Computed properties of AgInPBr (I212121)

This crystal was derived from CuGaPBr (I212121; itself made from CuGaSe2 by substitution) by replacing Ga by In, then replacing Cu by Ag.

How was it computed?
The geometry is from PBEsol (GPAW, 550 eV cutoff) under symmetry constraints. Values from the machine-learned potential PET-OMAD-S and PBE (VASP) follow a separate relaxation.

Computing times, on virtual CPUs of a shared server
Method | k-points | One run
PBEsol (GPAW) | 7×7×7 | 2.8 min on 4 CPUs
PBE (VASP) | 7×7×7 | not given
PET-OMAD-S | n/a | under 1 s on 1 CPU
One run is the wall time to compute the 8-atom cell from scratch, at fixed geometry with those k-points, plus any analysis of its bands, orbitals and charges, which differs between methods.

The formation energy's elemental references include the Br2 molecule and orthorhombic P.

What does the calculation predict?
Property | PBEsol | PET-OMAD-S | PBE
Band gap (eV) | 0.45 | n/a | 0.47
Formation energy (eV/atom) | −0.219 | −0.207 | −0.254
Volume per atom (Å³) | 27.59 | 27.59 | 29.74
Bulk modulus (GPa) | n/a | 36 | n/a
Harmonic-mean electron mass (m_e) | 0.083 | n/a | 0.094
Shear modulus (GPa) | n/a | 14 | n/a

In PBEsol the gap is direct.

What is known of its stability?
At 0 K, local-orbital WC in the program SIESTA finds no imaginary vibration at the zone centre.

Where are the atoms?
The crystal is orthorhombic (I212121). Its primitive cell in JSON:
{"lattice_angstrom": [[3.1368, -3.0307, 5.8042], [-3.1368, 3.0307, 5.8042], [-3.1368, -3.0307, -5.8042]], "species": ["P", "P", "Ag", "Ag", "In", "In", "Br", "Br"], "fractional": [[0.9863, 0.25, 0.2363], [0.5137, 0.75, 0.2637], [0.8447, 0.5947, 0.25], [0.6553, 0.9053, 0.75], [0.3392, 0.0892, 0.25], [0.1608, 0.4108, 0.75], [0.75, 0.476, 0.726], [0.25, 0.024, 0.774]]}